Relaxed structures: NaLaO2

Films of NaLaO2 with (001) faces were cut to different thicknesses. Each has the bulk's composition, and bare surfaces. Indices refer to the conventional cell of the ordered crystal (I41/amd). The in-plane lattice was held at the bulk's, and all atoms relaxed.

The (001) surface of NaLaO2 (I41/amd), 5.7 Å film, relaxed in PBEsol (VASP):
8
Lattice="4.7683 0 0 0 4.7683 0 0 0 16.6441" pbc="T T F"
La 0 0 6.939
O 2.384 0 6.866
Na 2.384 2.384 7.261
O 0 2.384 7.404
O 0 0 9.24
Na 2.384 0 9.383
La 0 2.384 9.705
O 2.384 2.384 9.778

The (001) surface of NaLaO2 (I41/amd), 8.5 Å film, relaxed in PBEsol (VASP):
12
Lattice="4.7683 0 0 0 4.7683 0 0 0 19.4886" pbc="T T F"
O 2.384 0 6.861
La 0 0 6.976
Na 2.384 2.384 7.04
O 0 2.384 7.339
O 0 0 9.297
Na 2.384 0 9.744
La 0 2.384 9.744
O 2.384 2.384 10.192
O 0 2.384 12.15
Na 0 0 12.449
La 2.384 2.384 12.512
O 2.384 0 12.627

The (001) surface of NaLaO2 (I41/amd), 11.4 Å film, relaxed in PBEsol (VASP):
16
Lattice="4.7683 0 0 0 4.7683 0 0 0 22.3331" pbc="T T F"
O 2.384 0 6.931
La 0 0 6.953
Na 2.384 2.384 7.114
O 0 2.384 7.332
O 0 0 9.252
Na 2.384 0 9.439
La 0 2.384 9.765
O 2.384 2.384 10.129
O 0 2.384 12.204
La 2.384 2.384 12.568
Na 0 0 12.894
O 2.384 0 13.082
O 2.384 2.384 15.001
Na 0 2.384 15.22
O 0 0 15.402
La 2.384 0 15.38

The (001) surface of NaLaO2 (I41/amd), 14.2 Å film, relaxed in PBEsol (VASP):
20
Lattice="4.7683 0 0 0 4.7683 0 0 0 25.1776" pbc="T T F"
La 0 0 6.949
O 2.384 0 6.932
Na 2.384 2.384 7.11
O 0 2.384 7.314
O 0 0 9.258
Na 2.384 0 9.453
La 0 2.384 9.75
O 2.384 2.384 10.129
O 0 2.384 12.16
Na 0 0 12.589
La 2.384 2.384 12.589
O 2.384 0 13.017
O 2.384 2.384 15.049
La 2.384 0 15.428
Na 0 2.384 15.724
O 0 0 15.92
O 2.384 0 17.864
Na 2.384 2.384 18.067
La 0 0 18.229
O 0 2.384 18.246
